Computed properties of HgZnS2 (P2)

The starting structure is that of HgTe (P3_221), with half of the Hg replaced by Zn and Te replaced by S in one ordered arrangement.

VASP relaxed the cell in r2SCAN, with PBE PAW potentials (S, Zn, Hg), a 450 eV cutoff, Gaussian smearing of 0.02 eV. A copy was also relaxed with PBEsol (VASP) and the machine-learned potential PET-OMAD-S+D3(BJ).

Computing times, on virtual CPUs of a shared server
Method | k-points | One run
r2SCAN (VASP) | 4×7×3 | not given
r2SCAN (GPAW) | 4×7×3 | 24 min on 8 CPUs
PBEsol (VASP) | 4×7×3 | not given
rSCAN (Quantum ESPRESSO) | 4×7×3 | not given
PET-OMAD-S+D3(BJ) | n/a | under 1 s on 1 CPU
One run is the wall time to compute the 12-atom cell from scratch, at fixed geometry with those k-points, plus any analysis of its bands, orbitals and charges, which differs between methods.

The formation energy's elemental references include the S8 molecule.

Property | r2SCAN | PBEsol | PET-OMAD-S+D3(BJ)
Formation energy (eV/atom) | −0.440 | −0.358 | −0.454
Bulk modulus (GPa) | n/a | n/a | 76

In GPAW, r2SCAN gives a formation energy of −0.485 eV/atom.

At 0 K, PBEsol finds almost no stiffness against one strain.

The crystal is monoclinic, P2 (No. 3), with a = 6.881 Å, b = 3.920 Å, c = 9.087 Å, β = 91.1°. Its sites are S 2e (0.268, 0.257, 0.684), 1a (0, 0.591, 0), 2e (0.253, 0.788, 0.351), 1c (1/2, 0.945, 0); Zn 2e (0.751, 0.760, 0.168), 1d (1/2, 0.985, 1/2); Hg 2e (0.257, 0.276, 0.161), 1b (0, 0.318, 1/2). Zn has 4 S at 2.28 to 2.57 Å.